Relaxed structures: Be4La2YScO10

A uniaxial stress strained Be4La2YScO10 along [001]. Positive strain is tensile. Indices refer to the conventional cell of the ordered crystal (P1). The atoms and the rest of the lattice relaxed, so that the only stress is the imposed one.

Be4La2YScO10 (P1), relaxed in PBEsol (VASP):
18
Lattice="0.0728 -3.5365 -3.6967 0.0832 3.5858 -3.7446 7.2345 0.0133 -0.0065" pbc="T T T"
La 2.315 0.343 -5.672
La 5.903 -0.243 -5.615
O 3.033 2.566 -4.504
O 6.686 -2.535 -4.442
Be 3.497 -1.569 -3.998
Be 7.165 1.644 -3.975
O 1.895 -1.927 -3.915
O 5.538 1.883 -3.864
O 3.781 0.014 -3.768
O 0.234 0.045 -3.735
Be 0.361 -1.529 -3.48
Be 3.915 1.598 -3.527
O 4.336 -2.343 -2.882
O 0.691 2.305 -2.753
O 3.824 1.782 -1.896
O 0.198 -1.632 -1.831
Y 4.795 -0.296 -1.718
Sc 1.033 0.418 -1.726

Be4La2YScO10 (P1), -1% uniaxial strain along [001], relaxed in PBEsol (VASP):
18
Lattice="0.067 -3.5446 -3.7087 0.0937 3.5852 -3.7479 7.162 0.0289 -0.0123" pbc="T T T"
La 2.292 0.342 -5.689
La 5.851 -0.241 -5.635
O 6.624 -2.544 -4.462
O 2.995 2.598 -4.532
Be 3.463 -1.561 -4.009
Be 7.097 1.646 -3.977
O 1.876 -1.926 -3.917
O 5.481 1.904 -3.869
O 3.74 0.029 -3.785
O 0.216 0.032 -3.729
Be 0.347 -1.542 -3.489
Be 3.87 1.62 -3.544
O 4.3 -2.324 -2.889
O 0.707 2.287 -2.756
O 3.78 1.792 -1.904
O 0.18 -1.647 -1.834
Y 4.777 -0.285 -1.741
Sc 1.067 0.396 -1.718

Be4La2YScO10 (P1), -2% uniaxial strain along [001], relaxed in PBEsol (VASP):
18
Lattice="0.0635 -3.5527 -3.7219 0.0995 3.5873 -3.755 7.0896 0.0378 -0.0158" pbc="T T T"
La 5.794 -0.245 -5.654
La 2.267 0.344 -5.705
O 2.958 2.614 -4.556
O 6.558 -2.547 -4.483
Be 3.431 -1.561 -4.021
Be 7.027 1.649 -3.984
O 1.856 -1.93 -3.921
O 5.423 1.922 -3.874
O 3.707 0.035 -3.804
O 0.207 0.026 -3.733
Be 3.826 1.63 -3.558
Be 0.335 -1.549 -3.5
O 4.262 -2.315 -2.895
O 0.717 2.277 -2.762
O 3.732 1.79 -1.912
O 0.161 -1.651 -1.84
Y 4.753 -0.284 -1.76
Sc 1.089 0.39 -1.717

Be4La2YScO10 (P1), -3% uniaxial strain along [001], relaxed in PBEsol (VASP):
18
Lattice="0.0587 -3.5618 -3.7354 0.1046 3.5904 -3.7627 7.0172 0.047 -0.0174" pbc="T T T"
La 5.737 -0.247 -5.675
La 2.243 0.346 -5.724
O 2.921 2.635 -4.579
O 6.491 -2.553 -4.501
Be 3.397 -1.558 -4.033
Be 6.957 1.65 -3.989
O 1.835 -1.932 -3.926
O 5.365 1.942 -3.881
O 3.668 0.043 -3.822
O 0.187 0.017 -3.731
Be 3.782 1.643 -3.573
Be 0.321 -1.558 -3.509
O 4.223 -2.304 -2.901
O 0.727 2.265 -2.768
O 3.686 1.792 -1.919
O 0.146 -1.662 -1.844
Y 4.73 -0.281 -1.78
Sc 1.11 0.382 -1.715

Be4La2YScO10 (P1), -3% uniaxial strain along [001], other dimensions held, relaxed in PBEsol (VASP):
18
Lattice="0.0709 -3.5369 -3.6971 0.0806 3.586 -3.7448 7.0173 0.0122 -0.0063" pbc="T T T"
La 2.237 0.35 -5.684
La 5.726 -0.244 -5.624
O 2.904 2.628 -4.54
O 6.5 -2.581 -4.446
Be 3.397 -1.553 -4
O 1.835 -1.907 -3.888
Be 6.941 1.619 -3.948
O 5.351 1.919 -3.858
O 3.663 0.039 -3.793
O 0.15 0.018 -3.68
Be 0.318 -1.554 -3.476
Be 3.769 1.631 -3.547
O 4.236 -2.3 -2.88
O 0.71 2.264 -2.747
O 3.671 1.77 -1.908
O 0.168 -1.671 -1.818
Y 4.737 -0.285 -1.764
Sc 1.113 0.372 -1.706
